Relaxed structures: HfZrTaNb2N5

Shear strain was applied to HfZrTaNb2N5 between [001] and [100]. The strain is the decrease of the right angle between them, in hundredths of a radian. Indices refer to the conventional cell of the ordered crystal (Imm2). Only the atoms relaxed in the strained cells.

HfZrTaNb2N5 (Imm2), +1.2% shear strain between [001] and [100], relaxed in r2SCAN (VASP):
{"group": "Cm", "cell": {"a": 16.295, "b": 4.429, "c": 3.142, "beta": 100.43}, "sites": [["Hf", "2a", 0.4983, 0, 0.9959], ["N", "2a", 0.0062, 0, 0.0087], ["N", "2a", 0.0941, 0.5, 0.5895], ["N", "2a", 0.2012, 0, 0.2058], ["N", "2a", 0.2963, 0.5, 0.7938], ["N", "2a", 0.4027, 0, 0.4033], ["Nb", "2a", 0.1925, 0.5, 0.1856], ["Nb", "2a", 0.3999, 0.5, 0.3987], ["Ta", "2a", 0.1072, 0, 0.6135], ["Zr", "2a", 0.3018, 0, 0.8052]]}

HfZrTaNb2N5 (Imm2), +1.2% shear strain between [001] and [100], relaxed in PBE (VASP):
{"group": "Cm", "cell": {"a": 16.25, "b": 4.452, "c": 3.159, "beta": 100.52}, "sites": [["Hf", "2a", 0.4985, 0, 0.9958], ["N", "2a", 0.0051, 0, 0.008], ["N", "2a", 0.0958, 0.5, 0.5909], ["N", "2a", 0.2001, 0, 0.2051], ["N", "2a", 0.2972, 0.5, 0.7942], ["N", "2a", 0.4022, 0, 0.403], ["Nb", "2a", 0.1942, 0.5, 0.1865], ["Nb", "2a", 0.3998, 0.5, 0.3985], ["Ta", "2a", 0.1058, 0, 0.6129], ["Zr", "2a", 0.3013, 0, 0.8051]]}

HfZrTaNb2N5 (Imm2), +2.4% shear strain between [001] and [100], relaxed in r2SCAN (VASP):
{"group": "Cm", "cell": {"a": 16.259, "b": 4.429, "c": 3.142, "beta": 99.76}, "sites": [["Hf", "2a", 0.4983, 0, 0.9935], ["N", "2a", 0.0061, 0, 0.0111], ["N", "2a", 0.0942, 0.5, 0.5847], ["N", "2a", 0.2011, 0, 0.2105], ["N", "2a", 0.2964, 0.5, 0.7914], ["N", "2a", 0.4027, 0, 0.404], ["Nb", "2a", 0.1925, 0.5, 0.1782], ["Nb", "2a", 0.3998, 0.5, 0.3975], ["Ta", "2a", 0.1071, 0, 0.6204], ["Zr", "2a", 0.3018, 0, 0.8086]]}

HfZrTaNb2N5 (Imm2), +2.4% shear strain between [001] and [100], relaxed in PBE (VASP):
{"group": "Cm", "cell": {"a": 16.213, "b": 4.452, "c": 3.159, "beta": 99.86}, "sites": [["Hf", "2a", 0.4985, 0, 0.9936], ["N", "2a", 0.005, 0, 0.0106], ["N", "2a", 0.0959, 0.5, 0.5865], ["N", "2a", 0.2, 0, 0.2095], ["N", "2a", 0.2972, 0.5, 0.7918], ["N", "2a", 0.4022, 0, 0.4036], ["Nb", "2a", 0.1942, 0.5, 0.1795], ["Nb", "2a", 0.3997, 0.5, 0.3974], ["Ta", "2a", 0.1058, 0, 0.6194], ["Zr", "2a", 0.3013, 0, 0.8082]]}

HfZrTaNb2N5 (Imm2), +3.6% shear strain between [001] and [100], relaxed in r2SCAN (VASP):
{"group": "Cm", "cell": {"a": 16.223, "b": 4.429, "c": 3.142, "beta": 99.1}, "sites": [["Hf", "2a", 0.4984, 0, 0.9918], ["N", "2a", 0.006, 0, 0.0133], ["N", "2a", 0.0942, 0.5, 0.5808], ["N", "2a", 0.201, 0, 0.2144], ["N", "2a", 0.2965, 0.5, 0.7896], ["N", "2a", 0.4027, 0, 0.4046], ["Nb", "2a", 0.1925, 0.5, 0.1719], ["Nb", "2a", 0.3997, 0.5, 0.3964], ["Ta", "2a", 0.1072, 0, 0.6264], ["Zr", "2a", 0.3017, 0, 0.811]]}

HfZrTaNb2N5 (Imm2), +3.6% shear strain between [001] and [100], relaxed in PBE (VASP):
{"group": "Cm", "cell": {"a": 16.177, "b": 4.452, "c": 3.159, "beta": 99.19}, "sites": [["Hf", "2a", 0.4986, 0, 0.9919], ["N", "2a", 0.005, 0, 0.0128], ["N", "2a", 0.096, 0.5, 0.5832], ["N", "2a", 0.2, 0, 0.2126], ["N", "2a", 0.2973, 0.5, 0.7899], ["N", "2a", 0.4023, 0, 0.4043], ["Nb", "2a", 0.1941, 0.5, 0.174], ["Nb", "2a", 0.3995, 0.5, 0.3963], ["Ta", "2a", 0.1059, 0, 0.6244], ["Zr", "2a", 0.3013, 0, 0.8104]]}
